Relaxed structures: CaInSb

In CaInSb, a fraction x of the Sb atoms was replaced by As. Every composition used one cell of 12 atoms with 4 of these sites, and the atoms and the lattice relaxed.

CaInSb (R3m), relaxed in PBEsol:
{"group": "R3m", "cell": {"a": 4.414, "c": 16.255}, "sites": [["Ca", "3a", 0, 0, 0.0011], ["In", "3a", 0, 0, 0.21], ["Sb", "3a", 0, 0, 0.7889]]}

Ca2In2SbAs (Pm), relaxed in PBEsol:
{"group": "Pm", "cell": {"a": 5.998, "b": 4.247, "c": 7.355, "beta": 113.7}, "sites": [["As", "1a", 0.4351, 0, 0.7768], ["Ca", "1a", 0.9749, 0, 0.0018], ["Ca", "1b", 0.5009, 0.5, 0.5049], ["In", "1a", 0.5546, 0, 0.1826], ["In", "1b", 0.1207, 0.5, 0.7334], ["Sb", "1b", 0.9137, 0.5, 0.3004]]}

CaInAs (R3m), relaxed in PBEsol:
{"group": "R3m", "cell": {"a": 4.111, "c": 16.381}, "sites": [["As", "3a", 0, 0, 0.2123], ["Ca", "3a", 0, 0, 0.9924], ["In", "3a", 0, 0, 0.7953]]}
